Relaxed structures: NaLaTi2O6

In NaLaTi2O6, every Na atom was replaced by Li or K. Each began in the structure of NaLaTi2O6, and the atoms and the lattice relaxed within its symmetry.

LiLaTi2O6 (P4/mmm), unstable to distortion according to a learned potential, relaxed in r2SCAN (VASP):
{"group": "P4/mmm", "cell": {"a": 3.853, "c": 7.825}, "sites": [["La", "1c", 0.5, 0.5, 0], ["Li", "1d", 0.5, 0.5, 0.5], ["O", "1a", 0, 0, 0], ["O", "1b", 0, 0, 0.5], ["O", "4i", 0, 0.5, 0.2347], ["Ti", "2g", 0, 0, 0.261]]}
